Relaxed structures: GaSBr

Sheets with different numbers of (001) layers were taken from layered GaSBr, stacked as in the bulk. Indices refer to the conventional cell of the ordered crystal (Pmmn). Each sheet stands free in vacuum, and its atoms and in-plane lattice relaxed.

A sheet of GaSBr (Pmmn), 1 layer, relaxed in PBE+D3(BJ) (VASP):
6
Lattice="3.5407 0 0 0 5.0095 0 0 0 18.5349" pbc="T T F"
Br 0 0 6.461
Ga 1.77 0 8.317
S 1.77 2.505 8.582
S 0 0 9.953
Ga 0 2.505 10.218
Br 1.77 2.505 12.074

A sheet of GaSBr (Pmmn), 2 layers, relaxed in PBE+D3(BJ) (VASP):
12
Lattice="3.5411 0 0 0 5.0286 0 0 0 26.2033" pbc="T T F"
Br 0 0 6.44
Ga 1.771 0 8.295
S 1.771 2.514 8.542
S 0 0 9.929
Ga 0 2.514 10.173
Br 1.771 2.514 12.018
Br 0 0 14.185
Ga 1.771 0 16.031
S 1.771 2.514 16.274
S 0 0 17.661
Ga 0 2.514 17.908
Br 1.771 2.514 19.763
